Relaxed structures: Ge3SiO8

The amount of Al in Ge3SiO8 was varied, by putting it in place of one Ge atom (site 2 of 2) in cells of 48 and 24 atoms. In each cell the atoms and the lattice relaxed.

Al substituting for Ge (site 2 of 2) in Ge3SiO8 (P2/m), 8.33% Al, relaxed in PBE (Quantum ESPRESSO):
{"group": "C2/m", "cell": {"a": 8.833, "b": 11.402, "c": 9.887, "beta": 116.33}, "sites": [["Al", "2a", 0, 0, 0], ["Ge", "2b", 0, 0.5, 0], ["Ge", "4g", 0, 0.2475, 0], ["Ge", "8j", 0.1218, 0.1239, 0.7434], ["Ge", "8j", 0.1275, 0.3745, 0.7462], ["O", "4i", 0.0746, 0.5, 0.8409], ["O", "4i", 0.0751, 0, 0.8407], ["O", "4i", 0.1754, 0.5, 0.6439], ["O", "4i", 0.1767, 0, 0.6434], ["O", "8j", 0.0743, 0.2494, 0.8407], ["O", "8j", 0.1108, 0.3747, 0.4092], ["O", "8j", 0.1132, 0.1249, 0.41], ["O", "8j", 0.1459, 0.3747, 0.098], ["O", "8j", 0.1466, 0.1247, 0.0986], ["O", "8j", 0.1755, 0.2491, 0.6439], ["Si", "4f", 0.25, 0.25, 0.5], ["Si", "4i", 0.2477, 0.5, 0.4989]]}

Al substituting for Ge (site 2 of 2) in Ge3SiO8 (P2/m), 16.7% Al, relaxed in PBE (Quantum ESPRESSO):
{"group": "C2/m", "cell": {"a": 8.833, "b": 5.698, "c": 9.888, "beta": 116.52}, "sites": [["Al", "2a", 0, 0, 0], ["Ge", "2b", 0, 0.5, 0], ["Ge", "8j", 0.1273, 0.248, 0.7468], ["O", "4i", 0.0748, 0, 0.8412], ["O", "4i", 0.0764, 0.5, 0.8417], ["O", "4i", 0.175, 0, 0.6417], ["O", "4i", 0.1751, 0.5, 0.6435], ["O", "8j", 0.1117, 0.2502, 0.4088], ["O", "8j", 0.1457, 0.25, 0.0994], ["Si", "4i", 0.2499, 0.5, 0.5005]]}
